Relaxed structures: CsLiI2

One point defect at a time was put into CsLiI2: Li vacancy; I vacancy (6-fold site); I interstitial. The perfect cell has 64 atoms. Its lattice was held, and the atoms relaxed.

CsLiI2 (P4/nmm), relaxed in r2SCAN:
{"group": "P4/nmm", "origin": 2, "cell": {"a": 5.622, "c": 10.651}, "sites": [["Cs", "2c", 0.25, 0.25, 0.7046], ["I", "2a", 0.25, 0.75, 0], ["I", "2c", 0.25, 0.25, 0.3419], ["Li", "2c", 0.25, 0.25, 0.0871]]}

A neutral Li vacancy in CsLiI2 (P4/nmm), 64-atom cell, relaxed in r2SCAN:
{"group": "I4mm", "cell": {"a": 15.901, "c": 21.302}, "sites": [["Cs", "2a", 0, 0, 0.2337], ["Cs", "2a", 0, 0, 0.727], ["Cs", "4b", 0, 0.5, 0.2263], ["Cs", "8c", 0.2499, 0.2499, 0.2261], ["Cs", "8d", 0, 0.2408, 0.5226], ["Cs", "8d", 0, 0.2506, 0.0237], ["I", "2a", 0, 0, 0.0474], ["I", "2a", 0, 0, 0.5522], ["I", "4b", 0, 0.5, 0.0463], ["I", "8c", 0.1253, 0.1253, 0.8754], ["I", "8c", 0.1278, 0.1278, 0.3727], ["I", "8c", 0.2496, 0.2496, 0.0454], ["I", "8d", 0, 0.2507, 0.2036], ["I", "8d", 0, 0.251, 0.7044], ["I", "16e", 0.1241, 0.3755, 0.875], ["Li", "2a", 0, 0, 0.9204], ["Li", "4b", 0, 0.5, 0.4202], ["Li", "8c", 0.2494, 0.2494, 0.4185], ["Li", "8d", 0, 0.2471, 0.3305], ["Li", "8d", 0, 0.2495, 0.831]]}

A neutral Li vacancy in CsLiI2 (P4/nmm), 64-atom cell, relaxed in PBEsol:
{"group": "I4mm", "cell": {"a": 15.598, "c": 20.921}, "sites": [["Cs", "2a", 0, 0, 0.234], ["Cs", "2a", 0, 0, 0.726], ["Cs", "4b", 0, 0.5, 0.2262], ["Cs", "8c", 0.2495, 0.2495, 0.2263], ["Cs", "8d", 0, 0.2406, 0.5227], ["Cs", "8d", 0, 0.2507, 0.0239], ["I", "2a", 0, 0, 0.048], ["I", "2a", 0, 0, 0.5511], ["I", "4b", 0, 0.5, 0.0469], ["I", "8c", 0.1253, 0.1253, 0.8755], ["I", "8c", 0.1274, 0.1274, 0.3731], ["I", "8c", 0.2495, 0.2495, 0.046], ["I", "8d", 0, 0.2508, 0.2032], ["I", "8d", 0, 0.251, 0.7037], ["I", "16e", 0.1241, 0.3756, 0.8749], ["Li", "2a", 0, 0, 0.9201], ["Li", "4b", 0, 0.5, 0.4199], ["Li", "8c", 0.249, 0.249, 0.4181], ["Li", "8d", 0, 0.2473, 0.3309], ["Li", "8d", 0, 0.2496, 0.8311]]}

A neutral I vacancy (6-fold site) in CsLiI2 (P4/nmm), 64-atom cell, spin-polarized, relaxed in r2SCAN:
{"group": "I4mm", "cell": {"a": 15.901, "c": 21.302}, "sites": [["Cs", "2a", 0, 0, 0.2296], ["Cs", "2a", 0, 0, 0.723], ["Cs", "4b", 0, 0.5, 0.2271], ["Cs", "8c", 0.2496, 0.2496, 0.2273], ["Cs", "8d", 0, 0.2495, 0.0226], ["Cs", "8d", 0, 0.2514, 0.5218], ["I", "2a", 0, 0, 0.0458], ["I", "4b", 0, 0.5, 0.0457], ["I", "8c", 0.1248, 0.1248, 0.3768], ["I", "8c", 0.125, 0.125, 0.8743], ["I", "8c", 0.2497, 0.2497, 0.046], ["I", "8d", 0, 0.2495, 0.2043], ["I", "8d", 0, 0.2496, 0.7032], ["I", "16e", 0.1249, 0.375, 0.8745], ["Li", "2a", 0, 0, 0.4297], ["Li", "2a", 0, 0, 0.918], ["Li", "4b", 0, 0.5, 0.4181], ["Li", "8c", 0.2497, 0.2497, 0.4184], ["Li", "8d", 0, 0.2492, 0.3318], ["Li", "8d", 0, 0.2496, 0.8309]]}

A neutral I vacancy (6-fold site) in CsLiI2 (P4/nmm), 64-atom cell, spin-polarized, relaxed in PBEsol:
{"group": "I4mm", "cell": {"a": 15.598, "c": 20.921}, "sites": [["Cs", "2a", 0, 0, 0.2297], ["Cs", "2a", 0, 0, 0.7232], ["Cs", "4b", 0, 0.5, 0.2272], ["Cs", "8c", 0.2497, 0.2497, 0.2272], ["Cs", "8d", 0, 0.2494, 0.0225], ["Cs", "8d", 0, 0.2524, 0.5217], ["I", "2a", 0, 0, 0.0465], ["I", "4b", 0, 0.5, 0.0462], ["I", "8c", 0.1246, 0.1246, 0.3773], ["I", "8c", 0.125, 0.125, 0.8744], ["I", "8c", 0.2498, 0.2498, 0.0465], ["I", "8d", 0, 0.2495, 0.7026], ["I", "8d", 0, 0.2495, 0.2038], ["I", "16e", 0.125, 0.375, 0.8745], ["Li", "2a", 0, 0, 0.4287], ["Li", "2a", 0, 0, 0.9178], ["Li", "4b", 0, 0.5, 0.4178], ["Li", "8c", 0.2498, 0.2498, 0.4181], ["Li", "8d", 0, 0.2491, 0.3321], ["Li", "8d", 0, 0.2497, 0.8311]]}

A neutral I interstitial in CsLiI2 (P4/nmm), 64-atom cell, spin-polarized, relaxed in r2SCAN:
{"group": "I-42m", "cell": {"a": 15.901, "c": 21.302}, "sites": [["Cs", "8i", 0.1275, 0.1275, 0.1012], ["Cs", "8i", 0.1305, 0.1305, 0.6043], ["Cs", "16j", 0.1161, 0.372, 0.8966], ["I", "2b", 0, 0, 0.5], ["I", "4d", 0, 0.5, 0.25], ["I", "4e", 0, 0, 0.2621], ["I", "8i", 0.1205, 0.1205, 0.9195], ["I", "8i", 0.1479, 0.1479, 0.4194], ["I", "8i", 0.2436, 0.2436, 0.7476], ["I", "16j", 0.0062, 0.25, 0.248], ["I", "16j", 0.1221, 0.3735, 0.5786], ["Li", "8i", 0.1209, 0.1209, 0.7922], ["Li", "8i", 0.1292, 0.1292, 0.2941], ["Li", "16j", 0.1226, 0.3723, 0.7062]]}

A neutral I interstitial in CsLiI2 (P4/nmm), 64-atom cell, spin-polarized, relaxed in PBEsol:
{"group": "I-42m", "cell": {"a": 15.598, "c": 20.921}, "sites": [["Cs", "8i", 0.128, 0.128, 0.1012], ["Cs", "8i", 0.1308, 0.1308, 0.6045], ["Cs", "16j", 0.1159, 0.3715, 0.8966], ["I", "2b", 0, 0, 0.5], ["I", "4d", 0, 0.5, 0.25], ["I", "4e", 0, 0, 0.2643], ["I", "8i", 0.1199, 0.1199, 0.9201], ["I", "8i", 0.148, 0.148, 0.4207], ["I", "8i", 0.2438, 0.2438, 0.7485], ["I", "16j", 0.0061, 0.2498, 0.2474], ["I", "16j", 0.1216, 0.3732, 0.5782], ["Li", "8i", 0.1202, 0.1202, 0.7918], ["Li", "8i", 0.1296, 0.1296, 0.2944], ["Li", "16j", 0.122, 0.3718, 0.7066]]}
